Relaxed structures: HfSeTe

One point defect at a time was put into HfSeTe: Se vacancy (site 1 of 5); Hf vacancy (site 1 of 5). The perfect cell has 30 atoms. Its lattice was held, and the atoms relaxed.

HfSeTe (P1), relaxed in r2SCAN+D3(BJ):
30
Lattice="0.0287 3.865 6.5668 -0.0287 3.865 -6.5668 -16.7273 -1.9325 -0.0749" pbc="T T T"
Se -14.499 1.933 -5.19
Te -7.878 1.933 -4.817
Te -4.511 3.865 -4.828
Te -2.213 3.865 -1.822
Se -15.544 0 -1.715
Se -15.544 3.865 -1.715
Se -8.948 0 -1.554
Se -12.242 1.933 -1.62
Se -8.948 3.865 -1.554
Se -5.624 1.933 -1.538
Se -5.624 5.798 -1.538
Hf -16.602 1.932 -0.203
Hf -13.395 0 -0.146
Hf -6.73 -0.001 -0.081
Hf -10.068 1.932 -0.095
Hf -3.382 1.932 -0.064
Hf -13.395 3.865 -0.146
Hf -6.73 3.864 -0.081
Hf -10.068 5.797 -0.095
Hf -3.382 5.797 -0.064
Se -14.47 1.933 1.377
Te -11.219 0.001 1.723
Te -1.05 1.933 1.652
Te -11.219 3.866 1.723
Te -4.482 3.865 1.738
Te -1.05 5.798 1.652
Te -7.849 1.933 1.75
Te -2.184 3.865 4.745
Se -12.214 1.933 4.947
Hf -16.573 1.932 6.364

HfSeTe (started in P1), relaxed in rVV10 (doubtful: it relaxed to a cell whose proportions differ from the given one's by over 8%):
{"group": "Cm", "cell": {"a": 33.812, "b": 3.897, "c": 6.562, "beta": 90.4}, "sites": [["Hf", "2a", 0.0041, 0, 0.0184], ["Hf", "2a", 0.0997, 0.5, 0.013], ["Hf", "2a", 0.1989, 0, 0.0095], ["Hf", "2a", 0.2986, 0.5, 0.0098], ["Hf", "2a", 0.3988, 0, 0.0061], ["Se", "2a", 0.0356, 0.5, 0.256], ["Se", "2a", 0.0676, 0, 0.7734], ["Se", "2a", 0.1341, 0, 0.2444], ["Se", "2a", 0.2326, 0.5, 0.2376], ["Se", "2a", 0.3322, 0, 0.2362], ["Te", "2a", 0.1646, 0.5, 0.7251], ["Te", "2a", 0.2651, 0, 0.7238], ["Te", "2a", 0.3655, 0.5, 0.7261], ["Te", "2a", 0.4342, 0.5, 0.2787], ["Te", "2a", 0.4685, 0, 0.7419]]}

A neutral Se vacancy (site 1 of 5) in HfSeTe (P1), 30-atom cell, relaxed in r2SCAN+D3(BJ):
29
Lattice="0.0287 3.865 6.5668 -0.0287 3.865 -6.5668 -16.7273 -1.9325 -0.0749" pbc="T T T"
Se -14.488 1.929 -5.228
Te -4.532 3.94 -4.952
Te -8.024 1.931 -4.566
Se -15.513 0.001 -1.786
Te -2.235 3.833 -1.845
Se -15.511 3.866 -1.821
Se -12.218 1.933 -1.656
Se -8.939 0.001 -1.53
Se -8.937 3.859 -1.528
Se -5.712 5.796 -1.48
Hf -16.519 1.975 -0.275
Hf -13.39 0.01 -0.19
Hf -13.356 3.854 -0.184
Hf -10.083 1.928 -0.067
Hf -10.184 5.799 -0.091
Hf -3.394 5.801 -0.106
Hf -6.942 -0.233 0.124
Hf -2.993 1.934 0.082
Hf -6.944 4.096 0.121
Se -14.455 1.937 1.349
Te -4.503 3.792 1.612
Te -1.031 5.798 1.58
Te -11.257 -0.005 1.734
Te -7.842 1.933 1.743
Te -0.856 1.934 1.714
Te -11.26 3.864 1.741
Te -2.211 3.901 4.721
Se -12.202 1.933 4.872
Hf -16.48 1.893 6.291

A neutral Se vacancy (site 1 of 5) in HfSeTe (P1), 30-atom cell, relaxed in rVV10 (doubtful: it relaxed to a cell whose proportions differ from the given one's by over 8%):
29
Lattice="0.0226 3.897 6.5619 -0.0226 3.897 -6.5619 -16.9061 -1.9485 -0.0586" pbc="T T T"
Se -14.634 1.946 -5.168
Te -4.577 3.969 -4.897
Te -8.101 1.947 -4.549
Te -2.263 3.866 -1.862
Se -15.68 0.001 -1.809
Se -15.678 3.898 -1.843
Se -12.356 1.949 -1.687
Se -9.03 0.002 -1.563
Se -9.027 3.89 -1.561
Se -5.772 5.844 -1.503
Hf -16.69 1.992 -0.257
Hf -13.54 0.012 -0.178
Hf -13.499 3.884 -0.171
Hf -10.201 1.942 -0.075
Hf -10.311 5.848 -0.099
Hf -3.424 5.85 -0.089
Hf -7.008 -0.214 0.124
Hf -3.029 1.949 0.095
Hf -7.012 4.108 0.121
Se -14.605 1.952 1.405
Te -1.035 5.847 1.617
Te -0.863 1.951 1.747
Te -4.554 3.826 1.659
Te -11.371 -0.006 1.771
Te -7.934 1.949 1.789
Te -11.374 3.896 1.779
Te -2.247 3.933 4.699
Se -12.349 1.949 4.836
Hf -16.653 1.909 6.303

A neutral Hf vacancy (site 1 of 5) in HfSeTe (P1), 30-atom cell, relaxed in r2SCAN+D3(BJ) (doubtful: the cell, or its vacuum, may be too small for this result):
29
Lattice="0.0287 3.865 6.5668 -0.0287 3.865 -6.5668 -16.7273 -1.9325 -0.0749" pbc="T T T"
Se -14.452 1.934 -5.285
Te -7.924 1.937 -4.82
Te -4.661 3.861 -4.744
Se -15.502 0.012 -1.781
Se -15.499 3.857 -1.783
Se -12.205 1.935 -1.722
Se -8.934 -0.006 -1.6
Se -8.917 3.871 -1.594
Se -5.619 1.939 -1.5
Se -5.617 5.79 -1.503
Te -1.882 3.861 -1.213
Hf -13.483 0.063 -0.231
Hf -10.101 1.929 -0.2
Hf -13.479 3.807 -0.233
Hf -10.158 5.801 -0.191
Hf -6.752 -0.005 -0.106
Hf -6.771 3.869 -0.075
Hf -3.406 1.929 0.023
Hf -3.399 5.799 0.022
Se -14.353 1.936 1.323
Te -11.172 0.013 1.668
Te -7.898 1.929 1.745
Te -11.172 3.853 1.668
Te -1.132 1.404 1.796
Te -4.56 3.864 1.814
Te -1.127 6.319 1.793
Te -2.263 3.863 4.762
Se -12.192 1.934 4.873
Hf -16.417 1.932 6.091

A neutral Hf vacancy (site 1 of 5) in HfSeTe (P1), 30-atom cell, relaxed in rVV10 (doubtful: it relaxed to a cell whose proportions differ from the given one's by over 8%):
29
Lattice="0.0226 3.897 6.5619 -0.0226 3.897 -6.5619 -16.9061 -1.9485 -0.0586" pbc="T T T"
Se -14.61 1.95 -5.226
Te -7.993 1.953 -4.774
Te -4.681 3.895 -4.709
Se -15.664 0.017 -1.812
Se -15.661 3.881 -1.813
Se -12.343 1.95 -1.727
Se -9.035 -0.004 -1.611
Se -9.023 3.9 -1.61
Se -5.678 1.956 -1.53
Se -5.675 5.837 -1.534
Te -1.861 3.894 -1.233
Hf -13.643 0.07 -0.204
Hf -10.217 1.943 -0.172
Hf -13.638 3.831 -0.205
Hf -10.281 5.85 -0.173
Hf -6.82 -0.006 -0.097
Hf -6.85 3.904 -0.071
Hf -3.437 1.95 0.017
Hf -3.428 5.844 0.016
Se -14.551 1.951 1.378
Te -11.305 0.008 1.724
Te -11.307 3.89 1.724
Te -1.123 1.45 1.799
Te -7.976 1.946 1.79
Te -4.596 3.897 1.841
Te -1.119 6.339 1.797
Te -2.282 3.896 4.718
Se -12.339 1.949 4.856
Hf -16.597 1.947 6.082
